Relaxed structures: Ag2FeCuAs2O8

In Ag2FeCuAs2O8, every As atom was replaced by P, Sb or Bi. Each began in the structure of Ag2FeCuAs2O8, and the atoms and the lattice relaxed within its symmetry.

Ag2FeCuP2O8 (P-4), spin-polarized, relaxed in r2SCAN:
{"group": "P-4", "cell": {"a": 5.524, "c": 6.131}, "sites": [["Ag", "1a", 0, 0, 0], ["Ag", "1d", 0.5, 0.5, 0.5], ["Cu", "1c", 0.5, 0.5, 0], ["Fe", "1b", 0, 0, 0.5], ["O", "4h", 0.1281, 0.3088, 0.6106], ["O", "4h", 0.1909, 0.6325, 0.8943], ["P", "2g", 0, 0.5, 0.7562]]}

Ag2FeCuP2O8 (P-4), spin-polarized, relaxed in HSE06 (doubtful: it relaxed to a cell whose proportions differ from the given one's by over 8%):
{"group": "P-4", "cell": {"a": 5.438, "c": 6.674}, "sites": [["Ag", "1a", 0, 0, 0], ["Ag", "1d", 0.5, 0.5, 0.5], ["Cu", "1c", 0.5, 0.5, 0], ["Fe", "1b", 0, 0, 0.5], ["O", "4h", 0.1291, 0.3064, 0.6283], ["O", "4h", 0.1952, 0.6298, 0.8899], ["P", "2g", 0, 0.5, 0.7601]]}

Ag2FeCuSb2O8 (P-4), spin-polarized, relaxed in r2SCAN:
{"group": "P-4", "cell": {"a": 5.843, "c": 6.101}, "sites": [["Ag", "1a", 0, 0, 0], ["Ag", "1d", 0.5, 0.5, 0.5], ["Cu", "1c", 0.5, 0.5, 0], ["Fe", "1b", 0, 0, 0.5], ["O", "4h", 0.1551, 0.2844, 0.586], ["O", "4h", 0.2205, 0.6647, 0.9279], ["Sb", "2g", 0, 0.5, 0.7646]]}

Ag2FeCuSb2O8 (P-4), spin-polarized, relaxed in HSE06 (doubtful: it relaxed to a cell whose proportions differ from the given one's by over 8%):
{"group": "P-4", "cell": {"a": 5.762, "c": 6.76}, "sites": [["Ag", "1a", 0, 0, 0], ["Ag", "1d", 0.5, 0.5, 0.5], ["Cu", "1c", 0.5, 0.5, 0], ["Fe", "1b", 0, 0, 0.5], ["O", "4h", 0.1572, 0.2841, 0.6052], ["O", "4h", 0.2212, 0.6609, 0.9148], ["Sb", "2g", 0, 0.5, 0.7638]]}

Ag2FeCuBi2O8 (P-4), spin-polarized, unstable to distortion according to a learned potential, relaxed in r2SCAN:
{"group": "P-4", "cell": {"a": 5.687, "c": 6.476}, "sites": [["Ag", "1a", 0, 0, 0], ["Ag", "1d", 0.5, 0.5, 0.5], ["Bi", "2g", 0, 0.5, 0.8159], ["Cu", "1c", 0.5, 0.5, 0], ["Fe", "1b", 0, 0, 0.5], ["O", "4h", 0.1633, 0.2472, 0.5956], ["O", "4h", 0.2625, 0.2827, 0.0506]]}

Ag2FeCuP2O8 (P-4), held on the lattice of Ag2FeCuAs2O8, spin-polarized, relaxed in PBEsol (doubtful):
{"group": "P-4", "cell": {"a": 5.659, "c": 6.002}, "sites": [["Ag", "1a", 0, 0, 0], ["Ag", "1d", 0.5, 0.5, 0.5], ["Cu", "1c", 0.5, 0.5, 0], ["Fe", "1b", 0, 0, 0.5], ["O", "4h", 0.1223, 0.3082, 0.6033], ["O", "4h", 0.1898, 0.6294, 0.8949], ["P", "2g", 0, 0.5, 0.7541]]}

Ag2FeCuP2O8 (P-4), held on the lattice of Ag2FeCuAs2O8, spin-polarized, relaxed in r2SCAN:
{"group": "P-4", "cell": {"a": 5.687, "c": 6.063}, "sites": [["Ag", "1a", 0, 0, 0], ["Ag", "1d", 0.5, 0.5, 0.5], ["Cu", "1c", 0.5, 0.5, 0], ["Fe", "1b", 0, 0, 0.5], ["O", "4h", 0.1184, 0.3089, 0.6087], ["O", "4h", 0.1904, 0.6233, 0.8962], ["P", "2g", 0, 0.5, 0.756]]}

Ag2FeCuP2O8 (P-4), held on the lattice of Ag2FeCuAs2O8, spin-polarized, relaxed in HSE06 (doubtful: it relaxed to a cell whose proportions differ from the given one's by over 8%):
{"group": "P-4", "cell": {"a": 5.589, "c": 6.714}, "sites": [["Ag", "1a", 0, 0, 0], ["Ag", "1d", 0.5, 0.5, 0.5], ["Cu", "1c", 0.5, 0.5, 0], ["Fe", "1b", 0, 0, 0.5], ["O", "4h", 0.1188, 0.3064, 0.6284], ["O", "4h", 0.1949, 0.6202, 0.8899], ["P", "2g", 0, 0.5, 0.7602]]}
